Crystal record: TaSn2PtS8 (P3m1)

This crystal was built from TaSn2PtSe8 (P3m1; itself made from SnSe2 by substitution) by replacing Se by S.

The geometry is from r2SCAN+rVV10 (VASP, 450 eV cutoff) under symmetry constraints. Single-point runs followed with the hybrid HSE06 (VASP). Values from rev-vdW-DF2 (VASP) follow a separate relaxation.

Computing times, on virtual CPUs of a shared AMD EPYC server
Method | k-points | One run
r2SCAN+rVV10 (VASP) | 10×10×2 | 3.4 min on 16 CPUs
rev-vdW-DF2 (VASP) | 10×10×2 | 5.4 min on 12 CPUs
HSE06 (VASP) | 10×10×2 | 33 min on 16 CPUs
One run is the wall time to compute the 12-atom cell from scratch, at fixed geometry with those k-points, plus any analysis of its bands, orbitals and charges, which differs between methods. HSE06 (VASP) takes its exact exchange from every second k-point along each axis.

The formation energy's elemental references include the S8 molecule. HSE06 tends to make a metal's bands too wide and its moments too large, so a GGA is often nearer to measurement. The density of states is a broadened average over interpolated bands, and can be 20% or more from the value at the Fermi level itself.

Formation energy (eV/atom): r2SCAN+rVV10 gives −0.702, rev-vdW-DF2 gives −0.639
Volume per atom (Å³): r2SCAN+rVV10 gives 21.16, rev-vdW-DF2 gives 20.99
Density of states within 0.4 eV of E_F (states/eV per atom): r2SCAN+rVV10 gives 0.17, HSE06 gives 0.13, rev-vdW-DF2 gives 0.19

It has no band gap in r2SCAN+rVV10, and the states at the Fermi level are mainly Ta d. It has none in HSE06 either.

The crystal is trigonal (P3m1). Its primitive cell in fractional coordinates:
a, b, c = 3.56, 3.56, 23.126 Å; α, β, γ = 90°, 90°, 120°
S 0.6667 0.3333 0.1893
S 0.3333 0.6667 0.0562
S 0.6667 0.3333 0.4464
S 0.3333 0.6667 0.319
S 0.6667 0.3333 0.6931
S 0.3333 0.6667 0.5706
S 0.6667 0.3333 0.9265
S 0.3333 0.6667 0.7989
Sn 0 0 0.9914
Sn 0 0 0.2542
Ta 0 0 0.5085
Pt 0 0 0.746